Relaxed structures: GaB3N4

In GaB3N4, every Ga atom was replaced by Sc or In. Each began in the structure of GaB3N4, and the atoms and the lattice relaxed within its symmetry.

ScB3N4 (C2/m), held on the lattice of GaB3N4, relaxed in r2SCAN+D3(BJ) (VASP):
{"group": "C2/m", "cell": {"a": 27.299, "b": 2.616, "c": 4.476, "beta": 94.26}, "sites": [["B", "4i", 0.0768, 0, 0.1456], ["B", "4i", 0.192, 0.5, 0.911], ["B", "4i", 0.1925, 0, 0.4096], ["N", "4i", 0.0348, 0, 0.3334], ["N", "4i", 0.0911, 0.5, 0.0232], ["N", "4i", 0.1917, 0.5, 0.5758], ["N", "4i", 0.1933, 0, 0.0772], ["Sc", "4i", 0.0347, 0.5, 0.6939]]}

ScB3N4 (C2/m), held on the lattice of GaB3N4, relaxed in rev-vdW-DF2 (VASP):
{"group": "C2/m", "cell": {"a": 27.244, "b": 2.628, "c": 4.501, "beta": 94.32}, "sites": [["B", "4i", 0.077, 0, 0.1462], ["B", "4i", 0.192, 0.5, 0.9124], ["B", "4i", 0.1926, 0, 0.4111], ["N", "4i", 0.035, 0, 0.3345], ["N", "4i", 0.0914, 0.5, 0.0243], ["N", "4i", 0.1918, 0.5, 0.5773], ["N", "4i", 0.1934, 0, 0.0788], ["Sc", "4i", 0.0346, 0.5, 0.6957]]}
